Relaxed structures: GaAl3N4

In GaAl3N4, every Ga atom was replaced by B, Sc, Y or In. Each began in the structure of GaAl3N4, and the atoms and the lattice relaxed within its symmetry.

BAl3N4 (C2/m), unstable to distortion according to a learned potential, relaxed in PBEsol (VASP):
{"group": "C2/m", "cell": {"a": 10.719, "b": 2.96, "c": 10.874, "beta": 119.42}, "sites": [["Al", "4i", 0.1057, 0, 0.1441], ["Al", "4i", 0.1298, 0.5, 0.4096], ["Al", "4i", 0.1377, 0.5, 0.89], ["B", "4i", 0.1459, 0, 0.6468], ["N", "4i", 0.0775, 0.5, 0.2245], ["N", "4i", 0.1371, 0, 0.9932], ["N", "4i", 0.1478, 0.5, 0.7136], ["N", "4i", 0.1486, 0, 0.5161]]}

ScAl3N4 (C2/m), relaxed in PBEsol (VASP):
{"group": "C2/m", "cell": {"a": 10.334, "b": 3.377, "c": 10.351, "beta": 109.69}, "sites": [["Al", "4i", 0.0191, 0, 0.1406], ["Al", "4i", 0.223, 0.5, 0.0986], ["Al", "4i", 0.2367, 0, 0.6089], ["N", "4i", 0.1034, 0.5, 0.2215], ["N", "4i", 0.1193, 0, 0.7443], ["N", "4i", 0.1434, 0, 0.0189], ["N", "4i", 0.1574, 0.5, 0.5261], ["Sc", "4i", 0.0253, 0.5, 0.6505]]}

YAl3N4 (C2/m), relaxed in PBEsol (VASP):
{"group": "C2/m", "cell": {"a": 11.125, "b": 3.368, "c": 11.013, "beta": 113.47}, "sites": [["Al", "4i", 0.0124, 0, 0.1348], ["Al", "4i", 0.2037, 0.5, 0.1061], ["Al", "4i", 0.2455, 0.5, 0.3979], ["N", "4i", 0.1042, 0.5, 0.2282], ["N", "4i", 0.1232, 0, 0.7766], ["N", "4i", 0.132, 0, 0.0334], ["N", "4i", 0.1667, 0.5, 0.5333], ["Y", "4i", 0.037, 0.5, 0.6588]]}

InAl3N4 (C2/m), unstable to distortion according to a learned potential, relaxed in PBEsol (VASP):
{"group": "C2/m", "cell": {"a": 10.645, "b": 3.394, "c": 10.584, "beta": 112.31}, "sites": [["Al", "4i", 0.0217, 0, 0.1386], ["Al", "4i", 0.2222, 0.5, 0.0974], ["Al", "4i", 0.2363, 0, 0.6114], ["In", "4i", 0.0203, 0.5, 0.6477], ["N", "4i", 0.1044, 0.5, 0.2171], ["N", "4i", 0.1219, 0, 0.7447], ["N", "4i", 0.1437, 0, 0.0192], ["N", "4i", 0.1652, 0.5, 0.5287]]}

ScAl3N4 (C2/m), held on the lattice of GaAl3N4, relaxed in PBEsol (VASP):
{"group": "C2/m", "cell": {"a": 10.298, "b": 3.303, "c": 10.297, "beta": 112.5}, "sites": [["Al", "4i", 0.0202, 0, 0.1419], ["Al", "4i", 0.2211, 0.5, 0.097], ["Al", "4i", 0.2365, 0, 0.609], ["N", "4i", 0.102, 0.5, 0.2215], ["N", "4i", 0.1192, 0, 0.7443], ["N", "4i", 0.1436, 0, 0.0194], ["N", "4i", 0.1589, 0.5, 0.5286], ["Sc", "4i", 0.0246, 0.5, 0.65]]}
